Relaxed structures: Zr4AuGa

Films of Zr4AuGa with (101) faces were cut to different thicknesses. Each has the bulk's composition, and bare surfaces. The in-plane lattice was held at the bulk's, and all atoms relaxed.

Zr4AuGa (P4/mcc), relaxed in PBEsol:
{"group": "P4/mcc", "cell": {"a": 6.723, "c": 5.344}, "sites": [["Au", "2a", 0, 0, 0.25], ["Ga", "2c", 0.5, 0.5, 0.25], ["Zr", "8m", 0.1569, 0.3493, 0]]}

The (101) surface of Zr4AuGa (P4/mcc), 4.2 Å film, relaxed in r2SCAN:
12
Lattice="6.7871 0 0 0 8.681 0 0 0 15.922" pbc="T T F"
Zr 4.158 0.777 6.631
Ga 3.381 3.501 6.705
Zr 1.196 5.263 6.826
Au 0 7.966 6.786
Zr 4.429 6.11 7.382
Zr 1.139 1.908 7.556
Zr 5.648 3.415 8.366
Zr 2.358 7.894 8.54
Zr 5.591 0.06 9.096
Au 0 6.038 9.136
Ga 3.406 1.823 9.217
Zr 2.629 4.547 9.291

The (101) surface of Zr4AuGa (P4/mcc), 4.2 Å film, relaxed in PBEsol:
12
Lattice="6.7232 0 0 0 8.5884 0 0 0 15.922" pbc="T T F"
Zr 4.139 0.734 6.672
Ga 3.349 3.447 6.725
Zr 1.146 5.174 6.816
Au 0.013 7.856 6.791
Zr 4.391 6.051 7.393
Zr 1.112 1.871 7.544
Zr 5.612 3.395 8.378
Zr 2.332 7.804 8.529
Zr 5.577 0.093 9.106
Au 6.71 5.999 9.131
Ga 3.375 1.819 9.197
Zr 2.584 4.532 9.25

The (101) surface of Zr4AuGa (P4/mcc), 6.3 Å film, relaxed in r2SCAN:
18
Lattice="6.7871 0 0 0 8.681 0 0 0 18.0133" pbc="T T F"
Zr 4.381 0.871 6.682
Zr 1.174 5.2 6.749
Au 6.732 7.911 6.705
Ga 3.404 3.477 6.781
Zr 1.043 1.794 7.399
Zr 4.402 6.134 7.421
Zr 2.416 7.809 8.647
Zr 5.712 3.43 8.674
Ga 3.346 1.822 9.007
Au 6.777 6.163 9.007
Zr 5.712 0.215 9.34
Zr 2.416 4.517 9.366
Zr 1.043 1.85 10.614
Zr 4.402 6.192 10.592
Ga 3.404 0.168 11.232
Zr 4.381 2.774 11.331
Au 6.732 4.414 11.308
Zr 1.174 7.125 11.264

The (101) surface of Zr4AuGa (P4/mcc), 6.3 Å film, relaxed in PBEsol:
18
Lattice="6.7232 0 0 0 8.5884 0 0 0 18.0133" pbc="T T F"
Zr 4.346 0.829 6.714
Au 6.677 7.807 6.738
Ga 3.388 3.431 6.8
Zr 1.159 5.118 6.771
Zr 1.03 1.769 7.42
Zr 4.341 6.066 7.44
Zr 5.673 3.397 8.667
Zr 2.376 7.737 8.653
Ga 3.324 1.803 9.007
Au 6.703 6.097 9.007
Zr 5.673 0.209 9.347
Zr 2.376 4.457 9.36
Zr 1.03 1.837 10.594
Zr 4.341 6.128 10.574
Ga 3.388 0.175 11.214
Zr 1.159 7.076 11.242
Zr 4.346 2.777 11.299
Au 6.677 4.387 11.275

The (101) surface of Zr4AuGa (P4/mcc), 8.4 Å film, relaxed in r2SCAN:
24
Lattice="6.7871 0 0 0 8.681 0 0 0 20.1046" pbc="T T F"
Zr 4.26 0.834 6.676
Zr 1.155 5.205 6.73
Au 6.68 7.931 6.691
Ga 3.429 3.482 6.798
Zr 1.094 1.803 7.409
Zr 4.413 6.131 7.485
Zr 5.77 3.402 8.561
Zr 2.303 7.902 8.581
Ga 3.395 1.867 9.041
Au 6.782 6.169 8.971
Zr 5.711 0.172 9.362
Zr 2.398 4.524 9.361
Zr 1.076 1.794 10.743
Zr 4.389 6.123 10.744
Ga 3.392 0.098 11.063
Au 0.005 4.478 11.134
Zr 4.485 2.744 11.524
Zr 1.017 7.245 11.543
Zr 2.374 4.516 12.62
Zr 5.693 0.163 12.696
Ga 3.358 7.165 13.306
Zr 2.527 1.132 13.429
Au 0.107 2.715 13.414
Zr 5.632 5.442 13.375

The (101) surface of Zr4AuGa (P4/mcc), 8.4 Å film, relaxed in PBEsol:
24
Lattice="6.7232 0 0 0 8.5884 0 0 0 20.1046" pbc="T T F"
Zr 4.229 0.792 6.723
Au 6.625 7.823 6.737
Ga 3.405 3.434 6.82
Zr 1.142 5.122 6.763
Zr 1.082 1.768 7.431
Zr 4.357 6.06 7.514
Zr 5.717 3.366 8.564
Zr 2.268 7.823 8.591
Au 6.715 6.105 8.992
Ga 3.365 1.849 9.059
Zr 5.665 0.172 9.373
Zr 2.372 4.478 9.368
Zr 1.058 1.773 10.732
Zr 4.351 6.055 10.737
Ga 3.359 0.095 11.045
Au 0.008 4.429 11.112
Zr 4.455 2.71 11.514
Zr 1.007 7.167 11.54
Zr 2.366 4.473 12.59
Zr 5.642 0.177 12.674
Zr 5.581 5.411 13.341
Ga 3.318 7.099 13.284
Zr 2.494 1.153 13.382
Au 0.098 2.71 13.368
